Relaxed structures: La2SiO5

In La2SiO5, one Si atom in 4 was replaced by V, Fe or Nb. All runs used one cell of 32 atoms, in which the atoms and the lattice relaxed.

V substituting for Si in La2SiO5 (P21/c), 1 in 4, spin-polarized, relaxed in HSE06:
32
Lattice="2.2483 -0.0047 -6.6159 -0.0021 -7.681 -0.006 -9.359 -0.0026 -0.0282" pbc="T T T"
O 1.097 -2.833 -6.581
Si -4.395 -4.413 -6.356
O 1.097 -6.723 -6.333
O -3.355 -5.631 -6.294
La -3.668 -1.268 -6
O -0.726 -4.448 -5.753
La -7.543 -0.982 -5.121
O -1.745 -7.401 -5.01
O -4.225 -3.563 -4.962
La 1.536 -4.801 -4.858
O -5.272 -0.717 -4.234
La -2.268 -5.034 -3.948
O -2.645 -1.779 -3.66
O -7.111 -2.89 -3.647
Si -1.606 -0.557 -3.601
O -7.22 -6.694 -3.473
O -0.072 -1.019 -3.266
V -5.521 -7.069 -3.063
O -0.035 -4.798 -2.996
O -4.526 -5.671 -2.925
La -4.802 -2.665 -2.695
O -1.922 -7.079 -2.474
La -8.653 -2.876 -1.803
O -2.804 -4.121 -1.692
La 0.386 -6.719 -1.553
O -5.201 -0.316 -1.576
O -6.364 -3.263 -0.896
La -3.406 -6.456 -0.609
O -8.21 -0.96 -0.374
Si -2.687 -3.295 -0.288
O -3.749 -2.103 -0.312
O -8.187 -4.868 -0.048

V substituting for Si in La2SiO5 (P21/c), 1 in 4, spin-polarized, relaxed in PBEsol:
32
Lattice="2.218 -0.0001 -6.6181 -0.0025 -7.5524 -0.001 -9.307 -0.003 -0.0534" pbc="T T T"
O 1.101 -2.771 -6.576
Si -4.394 -4.366 -6.377
O 1.069 -6.607 -6.346
O -3.38 -5.618 -6.285
La -3.667 -1.219 -6.013
O -0.768 -4.353 -5.749
La -7.499 -0.952 -5.134
O -1.729 -7.267 -5.007
O -4.228 -3.503 -4.983
La 1.502 -4.708 -4.877
O -5.247 -0.7 -4.248
La -2.275 -4.935 -3.949
O -7.071 -2.845 -3.66
O -2.62 -1.821 -3.695
Si -1.599 -0.573 -3.607
O -7.203 -6.571 -3.53
O -0.052 -1.011 -3.252
V -5.509 -6.92 -3.062
O -0.052 -4.716 -3.007
O -4.568 -5.479 -2.902
La -4.787 -2.644 -2.72
O -1.944 -6.968 -2.468
La -8.594 -2.838 -1.812
O -2.782 -4.061 -1.692
La 0.38 -6.612 -1.569
O -5.17 -0.313 -1.611
O -6.304 -3.217 -0.916
La -3.385 -6.368 -0.604
O -8.144 -0.939 -0.385
Si -2.67 -3.211 -0.294
O -3.707 -1.986 -0.338
O -8.169 -4.795 -0.092

V substituting for Si in La2SiO5 (P21/c), 1 in 4, spin-polarized, relaxed in r2SCAN:
32
Lattice="2.2365 -0.0035 -6.6678 -0.0013 -7.5925 -0.0044 -9.3713 -0.0015 -0.0493" pbc="T T T"
O 1.098 -2.791 -6.63
O 1.076 -6.644 -6.393
Si -4.419 -4.393 -6.423
O -3.412 -5.642 -6.332
La -3.684 -1.227 -6.065
O -0.772 -4.36 -5.798
La -7.557 -0.959 -5.169
O -1.734 -7.316 -5.03
O -4.261 -3.527 -5.038
La 1.521 -4.734 -4.911
O -5.267 -0.685 -4.286
La -2.285 -4.949 -3.978
O -7.116 -2.855 -3.684
O -2.622 -1.829 -3.721
Si -1.613 -0.579 -3.631
O -7.245 -6.606 -3.537
O -0.071 -1.015 -3.282
V -5.534 -6.952 -3.1
O -0.054 -4.743 -3.03
O -4.594 -5.505 -2.931
La -4.815 -2.665 -2.738
O -1.967 -7.028 -2.495
La -8.658 -2.853 -1.823
O -2.791 -4.076 -1.686
La 0.381 -6.65 -1.579
O -5.219 -0.31 -1.628
O -6.341 -3.259 -0.919
La -3.411 -6.408 -0.608
O -8.202 -0.947 -0.389
Si -2.686 -3.227 -0.294
O -3.713 -2.002 -0.34
O -8.208 -4.821 -0.077

Fe substituting for Si in La2SiO5 (P21/c), 1 in 4, spin-polarized, relaxed in HSE06:
32
Lattice="2.2394 -0.0096 -6.6095 0.0117 -7.703 -0.0071 -9.319 0.0143 -0.0271" pbc="T T T"
O 1.104 -2.834 -6.577
O 1.115 -6.746 -6.35
O -3.35 -5.653 -6.264
Si -4.375 -4.422 -6.346
La -3.646 -1.275 -5.99
O -0.712 -4.466 -5.749
La -7.506 -0.953 -5.114
O -1.728 -7.422 -5.018
La 1.564 -4.812 -4.857
O -4.211 -3.587 -4.942
O -5.268 -0.753 -4.219
La -2.244 -5.048 -3.948
O -2.624 -1.782 -3.667
O -7.089 -2.881 -3.637
Si -1.6 -0.548 -3.606
O -7.134 -6.671 -3.522
O -0.064 -0.996 -3.261
Fe -5.466 -7.114 -3.062
O -0.033 -4.816 -3.002
O -4.61 -5.656 -2.789
La -4.782 -2.671 -2.687
O -1.917 -7.084 -2.492
La -8.618 -2.864 -1.805
O -2.774 -4.121 -1.701
La 0.402 -6.732 -1.559
O -5.087 -0.326 -1.598
O -6.333 -3.258 -0.88
La -3.393 -6.456 -0.623
O -8.146 -0.934 -0.388
Si -2.667 -3.305 -0.287
O -3.74 -2.125 -0.296
O -8.155 -4.861 -0.064

Fe substituting for Si in La2SiO5 (P21/c), 1 in 4, spin-polarized, relaxed in PBEsol:
32
Lattice="2.2195 -0.009 -6.5967 0.0139 -7.6066 -0.0057 -9.268 0.017 -0.0378" pbc="T T T"
O 1.117 -2.79 -6.55
O 1.102 -6.655 -6.338
Si -4.363 -4.386 -6.344
O -3.355 -5.642 -6.248
La -3.635 -1.237 -5.992
O -0.734 -4.405 -5.733
La -7.463 -0.93 -5.101
O -1.712 -7.32 -5.012
La 1.545 -4.748 -4.86
O -4.203 -3.545 -4.936
O -5.228 -0.733 -4.224
La -2.244 -4.977 -3.941
O -2.603 -1.812 -3.682
O -7.044 -2.839 -3.634
Si -1.588 -0.56 -3.603
O -7.115 -6.579 -3.528
O -0.041 -0.996 -3.246
Fe -5.442 -7.004 -3.062
O -0.035 -4.758 -3.006
O -4.609 -5.523 -2.754
La -4.76 -2.648 -2.694
O -1.918 -7.001 -2.478
La -8.566 -2.833 -1.802
O -2.741 -4.071 -1.704
La 0.401 -6.653 -1.567
O -5.072 -0.327 -1.603
O -6.283 -3.215 -0.892
La -3.377 -6.385 -0.628
O -8.097 -0.921 -0.386
Si -2.646 -3.243 -0.289
O -3.706 -2.04 -0.312
O -8.135 -4.803 -0.094

Fe substituting for Si in La2SiO5 (P21/c), 1 in 4, spin-polarized, relaxed in r2SCAN:
32
Lattice="2.2346 -0.0103 -6.6501 0.0132 -7.6432 -0.0074 -9.3293 0.0161 -0.0375" pbc="T T T"
O 1.109 -2.808 -6.611
O 1.105 -6.688 -6.391
Si -4.39 -4.412 -6.397
O -3.39 -5.666 -6.301
La -3.655 -1.243 -6.042
O -0.744 -4.406 -5.786
La -7.523 -0.937 -5.145
O -1.716 -7.364 -5.035
O -4.237 -3.569 -4.996
La 1.56 -4.768 -4.898
O -5.259 -0.723 -4.261
La -2.255 -4.991 -3.971
O -7.09 -2.852 -3.662
O -2.607 -1.819 -3.71
O -7.157 -6.612 -3.551
Si -1.602 -0.565 -3.628
O -0.061 -1 -3.276
Fe -5.474 -7.032 -3.096
O -0.041 -4.782 -3.03
O -4.641 -5.549 -2.791
La -4.79 -2.669 -2.717
O -1.942 -7.057 -2.505
La -8.627 -2.849 -1.816
O -2.758 -4.085 -1.698
La 0.406 -6.687 -1.578
O -5.118 -0.323 -1.629
O -6.315 -3.256 -0.894
La -3.4 -6.423 -0.628
O -8.148 -0.93 -0.392
Si -2.665 -3.256 -0.289
O -3.711 -2.049 -0.315
O -8.172 -4.827 -0.084

Nb substituting for Si in La2SiO5 (P21/c), 1 in 4, spin-polarized, relaxed in HSE06:
32
Lattice="2.1916 -0.0104 -6.6291 -0.0051 -7.7212 -0.0138 -9.3849 -0.0063 -0.1168" pbc="T T T"
O 1.027 -2.839 -6.598
O 1.044 -6.774 -6.402
O -3.402 -5.652 -6.362
Si -4.459 -4.446 -6.448
La -3.731 -1.31 -6.054
O -0.77 -4.484 -5.777
La -7.618 -1.007 -5.247
O -4.282 -3.582 -5.062
O -1.781 -7.452 -5.05
La 1.479 -4.805 -4.902
O -5.389 -0.844 -4.292
La -2.303 -5.059 -3.973
O -7.326 -6.726 -3.717
O -7.202 -2.944 -3.746
O -2.709 -1.786 -3.707
Si -1.665 -0.566 -3.628
O -0.135 -1.028 -3.264
Nb -5.549 -7.053 -3.109
O -0.075 -4.832 -3.016
O -4.639 -5.449 -2.922
La -4.845 -2.782 -2.771
O -2.002 -7.11 -2.527
La -8.695 -2.906 -1.903
O -2.752 -4.151 -1.706
La 0.363 -6.763 -1.592
O -5.078 -0.328 -1.582
O -6.402 -3.28 -0.975
La -3.372 -6.478 -0.583
O -8.231 -0.963 -0.483
Si -2.692 -3.323 -0.307
O -3.791 -2.176 -0.316
O -8.191 -4.911 -0.137

Nb substituting for Si in La2SiO5 (P21/c), 1 in 4, spin-polarized, relaxed in PBEsol:
32
Lattice="2.175 -0.0044 -6.6183 -0.0081 -7.6408 -0.008 -9.3333 -0.0099 -0.1231" pbc="T T T"
O 1.04 -2.803 -6.587
O 1.033 -6.694 -6.38
O -3.394 -5.639 -6.35
Si -4.442 -4.412 -6.442
La -3.723 -1.272 -6.047
O -0.788 -4.428 -5.758
La -7.586 -0.995 -5.236
O -4.26 -3.542 -5.051
O -1.764 -7.365 -5.037
La 1.462 -4.747 -4.902
O -5.363 -0.832 -4.293
La -2.303 -5.005 -3.966
O -7.314 -6.663 -3.718
O -7.154 -2.914 -3.742
O -2.694 -1.805 -3.712
Si -1.651 -0.573 -3.619
O -0.111 -1.031 -3.248
Nb -5.538 -6.965 -3.102
O -0.079 -4.778 -3.013
O -4.636 -5.355 -2.915
La -4.822 -2.752 -2.773
O -1.994 -7.035 -2.502
La -8.642 -2.885 -1.894
O -2.747 -4.117 -1.708
La 0.367 -6.692 -1.588
O -5.061 -0.328 -1.594
O -6.356 -3.239 -0.978
La -3.354 -6.425 -0.577
O -8.18 -0.957 -0.472
Si -2.679 -3.273 -0.308
O -3.76 -2.095 -0.323
O -8.17 -4.866 -0.152

Nb substituting for Si in La2SiO5 (P21/c), 1 in 4, spin-polarized, relaxed in r2SCAN:
32
Lattice="2.1878 -0.0075 -6.6637 -0.0047 -7.6915 -0.0105 -9.3932 -0.0058 -0.1255" pbc="T T T"
O 1.032 -2.823 -6.634
Si -4.47 -4.442 -6.488
O 1.037 -6.741 -6.43
O -3.431 -5.668 -6.4
La -3.742 -1.285 -6.093
O -0.792 -4.446 -5.807
La -7.64 -0.997 -5.274
O -1.771 -7.422 -5.062
O -4.296 -3.576 -5.101
La 1.478 -4.777 -4.936
O -5.393 -0.832 -4.329
La -2.313 -5.025 -3.992
O -7.205 -2.927 -3.766
O -7.346 -6.695 -3.745
O -2.698 -1.81 -3.739
Si -1.666 -0.575 -3.646
O -0.131 -1.031 -3.279
Nb -5.561 -7.009 -3.134
O -0.084 -4.812 -3.035
O -4.657 -5.395 -2.924
La -4.85 -2.769 -2.79
O -2.018 -7.1 -2.534
La -8.705 -2.9 -1.911
O -2.749 -4.13 -1.705
La 0.368 -6.738 -1.601
O -5.094 -0.333 -1.615
O -6.392 -3.282 -0.982
La -3.378 -6.469 -0.583
O -8.23 -0.96 -0.489
Si -2.692 -3.294 -0.308
O -3.769 -2.121 -0.32
O -8.206 -4.896 -0.145
